Relaxed structures: ZnBi2O6

Films of ZnBi2O6 with (001) faces were cut to different thicknesses. Each has the bulk's composition, and bare surfaces. The in-plane lattice was held at the bulk's, and all atoms relaxed.

The (001) surface of ZnBi2O6 (P42/mnm), 5.0 Å film, relaxed in PBE (VASP):
9
Lattice="4.9394 0 0 0 4.9394 0 0 0 16.3256" pbc="T T F"
O 1.377 1.377 6.226
O 3.562 3.562 6.226
Bi 0 0 6.571
O 3.902 1.037 8.163
Zn 2.47 2.47 8.163
O 1.037 3.902 8.163
Bi 0 0 9.754
O 1.377 1.377 10.1
O 3.562 3.562 10.1

The (001) surface of ZnBi2O6 (P42/mnm), 9.9 Å film, relaxed in PBE (VASP):
18
Lattice="4.9394 0 0 0 4.9394 0 0 0 21.2916" pbc="T T F"
O 1.398 1.398 6.277
O 3.541 3.541 6.277
Bi 0 0 6.674
Zn 2.47 2.47 7.945
O 3.935 1.005 8.223
O 1.005 3.935 8.223
O 1.511 1.511 9.745
O 3.429 3.429 9.745
Bi 0 0 9.916
Bi 2.47 2.47 11.376
O 3.98 0.959 11.547
O 0.959 3.98 11.547
O 1.465 1.465 13.068
O 3.474 3.474 13.068
Zn 0 0 13.346
Bi 2.47 2.47 14.618
O 3.868 1.072 15.014
O 1.072 3.868 15.014

The (001) surface of ZnBi2O6 (P42/mnm), 14.9 Å film, relaxed in PBE (VASP):
27
Lattice="4.9394 0 0 0 4.9394 0 0 0 26.2576" pbc="T T F"
O 1.395 1.395 6.265
O 3.544 3.544 6.265
Bi 0 0 6.638
Zn 2.47 2.47 8.005
O 3.936 1.004 8.2
O 1.004 3.936 8.2
O 1.518 1.518 9.779
O 3.422 3.422 9.779
Bi 0 0 9.872
O 3.989 0.951 11.513
Bi 2.47 2.47 11.453
O 0.951 3.989 11.513
Zn 0 0 13.129
O 1.499 1.499 13.129
O 3.44 3.44 13.129
O 3.989 0.951 14.745
O 0.951 3.989 14.745
Bi 2.47 2.47 14.805
Bi 0 0 16.386
O 1.518 1.518 16.478
O 3.422 3.422 16.478
O 3.936 1.004 18.058
O 1.004 3.936 18.058
Zn 2.47 2.47 18.252
Bi 0 0 19.619
O 1.395 1.395 19.993
O 3.544 3.544 19.993

The (001) surface of ZnBi2O6 (P42/mnm), 19.9 Å film, relaxed in PBE (VASP):
36
Lattice="4.9394 0 0 0 4.9394 0 0 0 31.2236" pbc="T T F"
O 1.393 1.393 6.259
O 3.546 3.546 6.259
Bi 0 0 6.642
Zn 2.47 2.47 7.993
O 3.935 1.004 8.2
O 1.004 3.935 8.2
O 1.517 1.517 9.77
O 3.423 3.423 9.77
Bi 0 0 9.877
Bi 2.47 2.47 11.437
O 3.989 0.951 11.516
O 0.951 3.989 11.516
O 1.498 1.498 13.114
O 3.442 3.442 13.114
Zn 0 0 13.156
O 3.993 0.947 14.774
Bi 2.47 2.47 14.775
O 0.947 3.993 14.774
Bi 0 0 16.449
O 1.523 1.523 16.449
O 3.417 3.417 16.449
O 3.967 0.972 18.11
Zn 2.47 2.47 18.068
O 0.972 3.967 18.11
O 1.519 1.519 19.707
O 3.42 3.42 19.707
Bi 0 0 19.787
Bi 2.47 2.47 21.347
O 3.986 0.953 21.454
O 0.953 3.986 21.454
O 1.466 1.466 23.024
O 3.474 3.474 23.024
Zn 0 0 23.231
Bi 2.47 2.47 24.582
O 3.863 1.076 24.965
O 1.076 3.863 24.965
